Relaxed structures: SrCl2

Superlattices of SrCl2 and CaCl2 were built with (001) interfaces. Each has n planes of Sr and then n of Ca, and n was varied. Each stands free: its atoms and lattice relaxed, so the two kinds of layer share one in-plane lattice. The two pure crystals are given unstrained, in the same structure.

SrCaCl4 (P4/mmm), 1 + 1 superlattice, unstable to distortion according to a learned potential, relaxed in r2SCAN (GPAW):
{"group": "P4/mmm", "cell": {"a": 4.831, "c": 6.861}, "sites": [["Ca", "1a", 0, 0, 0], ["Cl", "4i", 0, 0.5, 0.2416], ["Sr", "1d", 0.5, 0.5, 0.5]]}

SrCaCl4 (P4/nmm), 2 + 2 superlattice, unstable to distortion according to a learned potential, relaxed in r2SCAN (GPAW):
{"group": "P4/nmm", "origin": 2, "cell": {"a": 4.831, "c": 13.722}, "sites": [["Ca", "2c", 0.25, 0.25, 0.121], ["Cl", "2a", 0.25, 0.75, 0], ["Cl", "2b", 0.25, 0.75, 0.5], ["Cl", "4f", 0.25, 0.75, 0.2418], ["Sr", "2c", 0.25, 0.25, 0.629]]}
